Relaxed structures: MgCo2Sn2S2

Biaxial strain was applied to MgCo2Sn2S2 in the (001) plane. Positive strain is tensile. Indices refer to the conventional cell of the ordered crystal (C2/m). The atoms and the rest of the lattice relaxed, so that the only stress is the imposed one.

MgCo2Sn2S2 (C2/m), -1.5% biaxial strain in the (001) plane, spin-polarized, relaxed in PBE (VASP):
{"group": "C2/m", "cell": {"a": 9.276, "b": 5.59, "c": 5.596, "beta": 123.02}, "sites": [["Co", "4f", 0.25, 0.25, 0.5], ["Mg", "2c", 0, 0, 0.5], ["S", "4i", 0.2025, 0.5, 0.1507], ["Sn", "2a", 0, 0, 0], ["Sn", "2d", 0, 0.5, 0.5]]}

MgCo2Sn2S2 (C2/m), -3% biaxial strain in the (001) plane, spin-polarized, relaxed in PBE (VASP):
{"group": "C2/m", "cell": {"a": 9.136, "b": 5.505, "c": 5.599, "beta": 121.51}, "sites": [["Co", "4f", 0.25, 0.25, 0.5], ["Mg", "2c", 0, 0, 0.5], ["S", "4i", 0.2046, 0.5, 0.1512], ["Sn", "2a", 0, 0, 0], ["Sn", "2d", 0, 0.5, 0.5]]}

MgCo2Sn2S2 (C2/m), -4.5% biaxial strain in the (001) plane, spin-polarized, relaxed in PBE (VASP):
{"group": "C2/m", "cell": {"a": 8.996, "b": 5.42, "c": 5.614, "beta": 120.19}, "sites": [["Co", "4f", 0.25, 0.25, 0.5], ["Mg", "2c", 0, 0, 0.5], ["S", "4i", 0.2063, 0.5, 0.1519], ["Sn", "2a", 0, 0, 0], ["Sn", "2d", 0, 0.5, 0.5]]}

MgCo2Sn2S2 (C2/m), -4.5% biaxial strain in the (001) plane, other dimensions held, spin-polarized, relaxed in PBE (VASP):
{"group": "C2/m", "cell": {"a": 8.994, "b": 5.42, "c": 5.526, "beta": 122.98}, "sites": [["Co", "4f", 0.25, 0.25, 0.5], ["Mg", "2c", 0, 0, 0.5], ["S", "4i", 0.1997, 0.5, 0.14], ["Sn", "2a", 0, 0, 0], ["Sn", "2d", 0, 0.5, 0.5]]}
